Crystal record: Ta4SnC2S (P-6m2)

Ta4SnC2S was modelled from V4SnC2Se (P-6m2) by replacing V by Ta, then replacing Se by S.

r2SCAN: meta-GGA DFT (VASP), gave the structure
PBEsol: plane-wave DFT (VASP), relaxed for itself
PET-MAD-S 1.6: machine-learned potential, relaxed for itself
mBEEF: meta-GGA DFT (VASP), relaxed for itself

Computing times, on virtual CPUs of a shared Intel Xeon server
Method | k-points | One run
r2SCAN (VASP) | 14×14×3 | 4.2 min on 1 CPU
PBEsol (VASP) | 14×14×3 | 1.8 min on 1 CPU
MS2 (VASP) | 14×14×3 | 6.4 min on 1 CPU
mBEEF (VASP) | 14×14×3 | 2.3 min on 2 CPUs
PET-MAD-S 1.6 | n/a | under 1 s on 1 CPU
One run is the wall time to compute the 8-atom cell from scratch, at fixed geometry with those k-points, plus any analysis of its bands, orbitals and charges, which differs between methods.

The formation energy's elemental references include diamond-cubic C and the S8 molecule. mBEEF is a meta-GGA that was fitted to molecules, solids and adsorption together. The density of states is a broadened average over interpolated bands, and can be 20% or more from the value at the Fermi level itself.

Property | Method and value
Formation energy (eV/atom) | r2SCAN gives −0.615, PBEsol gives −0.633, PET-MAD-S 1.6 gives −0.655, mBEEF gives −0.518
Volume per atom (Å³) | r2SCAN gives 14.72, PBEsol gives 14.39, PET-MAD-S 1.6 gives 14.71, mBEEF gives 14.34
Bulk modulus (GPa) | PET-MAD-S 1.6 gives 171
Density of states at E_F (states/eV per atom) | r2SCAN gives 0.37, PBEsol gives 0.38, mBEEF gives 0.35

It has no band gap in r2SCAN, and the states at the Fermi level are mainly Ta d.

At 0 K, PET-MAD-S 1.6 finds no imaginary vibration in a supercell of 32 atoms.

The crystal is hexagonal, P-6m2 (No. 187), with a = 3.291 Å, c = 12.558 Å. Its sites are C 2h (1/3, 2/3, 0.2693); Ta 2i (2/3, 1/3, 0.3578), 2g (0, 0, 0.1835); S 1b (0, 0, 1/2); Sn 1e (2/3, 1/3, 0).